Relaxed structures: InGa2AlO6

In InGa2AlO6, one In atom in 4 was replaced by Cd or Pb. All runs used one cell of 40 atoms, in which the atoms and the lattice relaxed.

Cd substituting for In in InGa2AlO6 (R3), 1 in 4, spin-polarized, relaxed in PBEsol (VASP):
{"group": "R3", "cell": {"a": 10.148, "c": 13.609}, "sites": [["Al", "3a", 0, 0, 0.8457], ["Al", "9b", 0.0012, 0.5005, 0.8481], ["Cd", "3a", 0, 0, 0.6293], ["Ga", "3a", 0, 0, 0.1457], ["Ga", "3a", 0, 0, 0.3572], ["Ga", "9b", 0.001, 0.5001, 0.1462], ["Ga", "9b", 0.0019, 0.5018, 0.3568], ["In", "9b", 0.001, 0.5, 0.633], ["O", "9b", 0.0055, 0.8478, 0.7588], ["O", "9b", 0.0063, 0.3503, 0.7553], ["O", "9b", 0.0069, 0.6973, 0.5832], ["O", "9b", 0.0095, 0.2056, 0.5813], ["O", "9b", 0.0113, 0.8277, 0.0897], ["O", "9b", 0.022, 0.1576, 0.2489], ["O", "9b", 0.1728, 0.6842, 0.09], ["O", "9b", 0.173, 0.031, 0.916]]}

Pb substituting for In in InGa2AlO6 (R3), 1 in 4, spin-polarized, relaxed in PBEsol (VASP):
{"group": "R3", "cell": {"a": 10.192, "c": 13.615}, "sites": [["Al", "3a", 0, 0, 0.8473], ["Al", "9b", 0.0039, 0.5023, 0.8476], ["Ga", "3a", 0, 0, 0.1468], ["Ga", "3a", 0, 0, 0.3573], ["Ga", "9b", 0.1671, 0.3355, 0.4794], ["Ga", "9b", 0.1673, 0.8316, 0.6911], ["In", "9b", 0.0008, 0.4996, 0.6323], ["O", "9b", 0.0069, 0.3516, 0.7553], ["O", "9b", 0.0071, 0.6978, 0.5834], ["O", "9b", 0.0075, 0.849, 0.7582], ["O", "9b", 0.0085, 0.213, 0.582], ["O", "9b", 0.0122, 0.8289, 0.09], ["O", "9b", 0.0213, 0.1564, 0.2492], ["O", "9b", 0.1722, 0.0306, 0.9159], ["O", "9b", 0.1726, 0.6832, 0.0915], ["Pb", "3a", 0, 0, 0.6215]]}
